Relaxed structures: Ba2HgZnO4

One point defect at a time was put into strained Ba2HgZnO4: O vacancy (5-fold site); O vacancy (6-fold site); Hg vacancy. The perfect cell has 32 atoms. Its lattice was held, and the atoms relaxed.

Ba2HgZnO4 (P4/mmm), under +2% of biaxial strain in the (001) plane (on the ordered crystal's own axes), relaxed in PBE (VASP):
{"group": "P4/mmm", "cell": {"a": 4.13, "c": 9.318}, "sites": [["Ba", "2h", 0.5, 0.5, 0.3075], ["Hg", "1a", 0, 0, 0], ["O", "2e", 0, 0.5, 0.5], ["O", "2g", 0, 0, 0.2157], ["Zn", "1b", 0, 0, 0.5]]}

A neutral O vacancy (5-fold site) in Ba2HgZnO4 (P4/mmm), under +2% of biaxial strain in the (001) plane (on the ordered crystal's own axes), 32-atom cell, relaxed in PBE (VASP):
{"group": "I4mm", "cell": {"a": 8.26, "c": 18.636}, "sites": [["Ba", "8c", 0.2409, 0.2409, 0.8443], ["Ba", "8c", 0.2488, 0.2488, 0.6528], ["Hg", "2a", 0, 0, 0.0048], ["Hg", "2a", 0, 0, 0.4946], ["Hg", "4b", 0, 0.5, 0.4996], ["O", "2a", 0, 0, 0.1129], ["O", "2a", 0, 0, 0.6207], ["O", "2a", 0, 0, 0.8973], ["O", "4b", 0, 0.5, 0.1076], ["O", "4b", 0, 0.5, 0.3917], ["O", "8d", 0, 0.2483, 0.2532], ["O", "8d", 0, 0.2523, 0.7502], ["Zn", "2a", 0, 0, 0.2446], ["Zn", "2a", 0, 0, 0.7309], ["Zn", "4b", 0, 0.5, 0.2511]]}

A neutral O vacancy (6-fold site) in Ba2HgZnO4 (P4/mmm), under +2% of biaxial strain in the (001) plane (on the ordered crystal's own axes), 32-atom cell, spin-polarized, relaxed in PBE (VASP):
{"group": "Immm", "cell": {"a": 8.26, "b": 8.26, "c": 18.636}, "sites": [["Ba", "8l", 0, 0.2501, 0.4004], ["Ba", "8l", 0, 0.26, 0.1032], ["Hg", "8m", 0.2493, 0, 0.251], ["O", "2b", 0, 0.5, 0.5], ["O", "2c", 0, 0, 0.5], ["O", "2d", 0, 0.5, 0], ["O", "8m", 0.241, 0, 0.1396], ["O", "8m", 0.2469, 0, 0.3637], ["O", "8n", 0.2248, 0.2312, 0], ["Zn", "4e", 0.2384, 0.5, 0.5], ["Zn", "4f", 0.2463, 0.5, 0]]}

A neutral Hg vacancy in Ba2HgZnO4 (P4/mmm), under +2% of biaxial strain in the (001) plane (on the ordered crystal's own axes), 32-atom cell, relaxed in PBE (VASP):
{"group": "I4/mmm", "cell": {"a": 8.26, "c": 18.636}, "sites": [["Ba", "16m", 0.2457, 0.2457, 0.1509], ["Hg", "2b", 0, 0, 0.5], ["Hg", "4c", 0, 0.5, 0], ["O", "4e", 0, 0, 0.1321], ["O", "4e", 0, 0, 0.3926], ["O", "8g", 0, 0.5, 0.1077], ["O", "16n", 0, 0.2568, 0.2532], ["Zn", "4d", 0, 0.5, 0.25], ["Zn", "4e", 0, 0, 0.2381]]}
